Computed properties of Ag2ZnSiS2TeSe (Cm)

This crystal was built from Ag2CdSiS2Se2 (Fmm2) by replacing Cd by Zn, then replacing 50% of the Se by Te in an ordered pattern.

The geometry is from r2SCAN (our DFT code, 500 eV cutoff) under symmetry constraints. Values from the hybrid HSE06 (VASP) and PBEsol (our DFT code) follow a separate relaxation.

Computing times, on virtual CPUs of a shared AMD EPYC server
Method | k-points | One run
r2SCAN (our DFT code) | 7×7×7 | 4.2 min on 1 CPU
PBEsol (our DFT code) | 7×7×7 | 2.3 min on 1 CPU
r2SCAN+SOC (our DFT code) | 7×7×7 | 89 s on 6 CPUs
DD-r2SCANH (VASP) | 4×4×4 | not given
HSE06 (VASP) | 3×3×3 | not given
One run is the wall time to compute the 8-atom cell from scratch, at fixed geometry with those k-points, plus any analysis of its bands, orbitals and charges, which differs between methods. One run of DD-r2SCANH (VASP) leaves out the run for its permittivity. Semilocal runs correct the energies, forces and stresses of HSE06 (VASP) for a coarse k-mesh, and a single run's time leaves them out.

Spin-orbit coupling is left out of the properties listed below, though the crystal holds Te. The formation energy's elemental references include the S8 molecule. The HSE06 k-mesh is coarse, which can put its gap about 0.05 eV off.

The crystal is monoclinic (Cm). Its primitive cell in extended XYZ format, in Å:
8
Lattice="0 4.0118 6.1548 3.8171 -0.014 6.164 3.8171 4.0258 -0.0092" pbc="T T T"
Si 3.817 3.956 3.309
S 2.058 4.022 4.57
S 5.576 4.022 4.57
Te 3.817 1.887 7.919
Se 3.817 6.111 8.151
Ag 5.517 6.047 6.09
Ag 2.118 6.047 6.09
Zn 3.817 4.024 9.462

Zn has 2 S at 2.42, 1 Se at 2.46 and 1 Te at 2.64 Å; Si has 2 S at 2.17, 1 Se at 2.27 and 1 Te at 2.52 Å; Ag has 2 S at 2.53 to 2.54, 1 Se at 2.67 and 1 Te at 2.80 Å.

Property | Method and value
Band gap (eV) | r2SCAN gives 0.62, HSE06 gives 1.18, PBEsol gives 0.16
Formation energy (eV/atom) | r2SCAN gives −0.429, HSE06 gives −0.445, PBEsol gives −0.323
Volume per atom (Å³) | r2SCAN gives 23.68, HSE06 gives 23.96, PBEsol gives 22.96
Bulk modulus (GPa) | PBEsol gives 59
Harmonic-mean electron mass (m_e) | r2SCAN gives 0.165, HSE06 gives 0.178
Harmonic-mean hole mass (m_e) | r2SCAN gives 0.59, HSE06 gives 0.57

In r2SCAN the gap is indirect; the valence edge is mainly Se p and Te p.

At 0 K, r2SCAN finds no imaginary vibration at the zone centre.